NaLiSrSnTe4 (I-4)

NaLiSrSnTe4 was derived from Li2SrSnS4 (I-42m) by replacing 50% of the Li by Na in an ordered pattern, then replacing S by Te.

Quantum ESPRESSO relaxed the cell in PBEsol, with GBRV 1.5 ultrasoft PBEsol pseudopotentials, cutoffs of 60 Ry for the orbitals and 480 Ry for the density, and Gaussian smearing of 0.02 eV. That geometry also served for G0W0@PBE (VASP). A copy was also relaxed with the machine-learned potential PET-OMAD-S.

Computing times, on virtual CPUs of a shared server
Method | k-points | One run
PBEsol (Quantum ESPRESSO) | 5×5×5 | 4 min on 4 CPUs
r2SCAN (VASP) | 5×5×5 | not given
HSE06 (VASP) | 3×3×3 | not given
G0W0@PBE (VASP) | 2×2×2 | not given
PET-OMAD-S | n/a | under 1 s on 1 CPU
One run is the wall time to compute the 8-atom cell from scratch, at fixed geometry with those k-points, plus any analysis of its bands, orbitals and charges, which differs between methods.

The G0W0@PBE gap is rough, as its k-mesh is coarse. Spin-orbit coupling is left out of the properties listed below, though the crystal holds Te. In PBEsol, the valence edge lies off the points of symmetry and was only roughly located, which at times puts the hole mass 10% or more off.

Property | Method and value
Band gap (eV) | PBEsol gives 0.77, G0W0@PBE gives 1.61
Formation energy (eV/atom) | PBEsol gives −0.814, PET-OMAD-S gives −0.818
Volume per atom (Å³) | PBEsol gives 32.33, PET-OMAD-S gives 32.36
Harmonic-mean electron mass (m_e) | PBEsol gives 0.493
Harmonic-mean hole mass (m_e) | PBEsol gives 0.77

In PBEsol the gap is nearly direct; the valence edge is mainly Te p; the conduction edge is mainly Te p and Sn s. r2SCAN in the program VASP disagrees on the harmonic-mean hole mass, giving 1.07 m_e.

At 0 K, PET-OMAD-S finds it unstable against strain.

data_NaLiSrSnTe4
_symmetry_space_group_name_H-M 'I-4'
_symmetry_Int_Tables_number 82
_cell_length_a 7.905
_cell_length_b 7.905
_cell_length_c 8.276
_cell_angle_alpha 90
_cell_angle_beta 90
_cell_angle_gamma 90
loop_
_atom_site_label
_atom_site_fract_x
_atom_site_fract_y
_atom_site_fract_z
Na1 0.5 0 0.25
Li1 0 0.5 0.25
Te1 0.1889 0.218 0.1876
Sr1 0 0 0.5
Sn1 0 0 0